Relaxed structures: TiTa2Sb

In TiTa2Sb, one Ti atom in 8 was replaced by Mg, Mo or Hf. All runs used one cell of 32 atoms, in which the atoms and the lattice relaxed.

TiTa2Sb (P42/mmc), relaxed in PBEsol (VASP):
{"group": "P4_2/mmc", "cell": {"a": 5.253, "c": 5.146}, "sites": [["Sb", "2c", 0, 0.5, 0], ["Ta", "4k", 0.2508, 0.5, 0.5], ["Ti", "2e", 0, 0, 0.25]]}

Mg substituting for Ti in TiTa2Sb (P42/mmc), 1 in 8, relaxed in r2SCAN (VASP):
{"group": "I-4m2", "cell": {"a": 10.585, "c": 10.424}, "sites": [["Mg", "2b", 0, 0, 0.5], ["Sb", "8i", 0, 0.251, 0.1235], ["Sb", "8i", 0, 0.2554, 0.6266], ["Ta", "16j", 0.125, 0.2519, 0.3716], ["Ta", "16j", 0.1254, 0.2496, 0.8759], ["Ti", "2a", 0, 0, 0], ["Ti", "2c", 0, 0.5, 0.25], ["Ti", "2d", 0, 0.5, 0.75], ["Ti", "4e", 0, 0, 0.241], ["Ti", "4f", 0, 0.5, 0.0005]]}

Mg substituting for Ti in TiTa2Sb (P42/mmc), 1 in 8, relaxed in PBEsol (VASP):
{"group": "I-4m2", "cell": {"a": 10.513, "c": 10.341}, "sites": [["Mg", "2b", 0, 0, 0.5], ["Sb", "8i", 0, 0.2514, 0.1236], ["Sb", "8i", 0, 0.2559, 0.6269], ["Ta", "16j", 0.1249, 0.2514, 0.3721], ["Ta", "16j", 0.1256, 0.2496, 0.8758], ["Ti", "2a", 0, 0, 0], ["Ti", "2c", 0, 0.5, 0.25], ["Ti", "2d", 0, 0.5, 0.75], ["Ti", "4e", 0, 0, 0.2398], ["Ti", "4f", 0, 0.5, 0.0004]]}

Mo substituting for Ti in TiTa2Sb (P42/mmc), 1 in 8, relaxed in r2SCAN (VASP):
{"group": "I-4m2", "cell": {"a": 10.562, "c": 10.374}, "sites": [["Mo", "2b", 0, 0, 0.5], ["Sb", "8i", 0, 0.249, 0.1261], ["Sb", "8i", 0, 0.2523, 0.6259], ["Ta", "16j", 0.1253, 0.25, 0.3759], ["Ta", "16j", 0.1254, 0.2493, 0.8753], ["Ti", "2a", 0, 0, 0], ["Ti", "2c", 0, 0.5, 0.25], ["Ti", "2d", 0, 0.5, 0.75], ["Ti", "4e", 0, 0, 0.2589], ["Ti", "4f", 0, 0.5, 0.0012]]}

Mo substituting for Ti in TiTa2Sb (P42/mmc), 1 in 8, relaxed in PBEsol (VASP):
{"group": "I-4m2", "cell": {"a": 10.488, "c": 10.293}, "sites": [["Mo", "2b", 0, 0, 0.5], ["Sb", "8i", 0, 0.249, 0.1261], ["Sb", "8i", 0, 0.2519, 0.626], ["Ta", "16j", 0.1253, 0.25, 0.3759], ["Ta", "16j", 0.1255, 0.2495, 0.8753], ["Ti", "2a", 0, 0, 0], ["Ti", "2c", 0, 0.5, 0.25], ["Ti", "2d", 0, 0.5, 0.75], ["Ti", "4e", 0, 0, 0.258], ["Ti", "4f", 0, 0.5, 0.0011]]}

Hf substituting for Ti in TiTa2Sb (P42/mmc), 1 in 8, relaxed in r2SCAN (VASP):
{"group": "I-4m2", "cell": {"a": 10.605, "c": 10.4}, "sites": [["Hf", "2b", 0, 0, 0.5], ["Sb", "8i", 0, 0.251, 0.1248], ["Sb", "8i", 0, 0.2532, 0.6264], ["Ta", "16j", 0.1253, 0.2503, 0.3749], ["Ta", "16j", 0.1255, 0.2498, 0.8756], ["Ti", "2a", 0, 0, 0], ["Ti", "2c", 0, 0.5, 0.25], ["Ti", "2d", 0, 0.5, 0.75], ["Ti", "4e", 0, 0, 0.2436], ["Ti", "4f", 0, 0.5, 0.0004]]}

Hf substituting for Ti in TiTa2Sb (P42/mmc), 1 in 8, relaxed in PBEsol (VASP):
{"group": "I-4m2", "cell": {"a": 10.532, "c": 10.313}, "sites": [["Hf", "2b", 0, 0, 0.5], ["Sb", "8i", 0, 0.251, 0.1249], ["Sb", "8i", 0, 0.2537, 0.6264], ["Ta", "16j", 0.1254, 0.2503, 0.375], ["Ta", "16j", 0.1256, 0.2497, 0.8756], ["Ti", "2a", 0, 0, 0], ["Ti", "2c", 0, 0.5, 0.25], ["Ti", "2d", 0, 0.5, 0.75], ["Ti", "4e", 0, 0, 0.2438], ["Ti", "4f", 0, 0.5, 0.0006]]}
